Relaxed structures: ZrO2

The outermost plane of Zr on both faces of a (010) film of ZrO2 was replaced by Ti, Sn or Hf. The film has 18 atoms in its cell. They relaxed, at the in-plane lattice that an earlier step gave it.

A (010) film of ZrO2, about 8 Å thick, with Ti for the outermost Zr, relaxed in PBE (Quantum ESPRESSO):
18
Lattice="5.3635 -0.001 0 -0.8692 5.1024 0 0 0 19.8213" pbc="T T F"
O 1.88 0.575 6.582
Ti 3.446 1.447 6.679
O 4.877 2.68 7.208
O 2.4 2.745 7.517
O 4.409 0.264 7.662
Zr 0.856 1.454 8.238
Zr 3.681 3.659 8.907
O 0.117 4.759 9.361
O 2.22 2.262 9.923
O 4.902 2.261 9.899
O 2.799 4.759 10.46
Zr 1 3.66 10.915
Zr 3.537 1.453 11.583
O 1.727 0.264 12.16
O -0.282 2.746 12.305
O 2.196 2.681 12.613
Ti 0.764 1.447 13.142
O 4.562 0.574 13.24
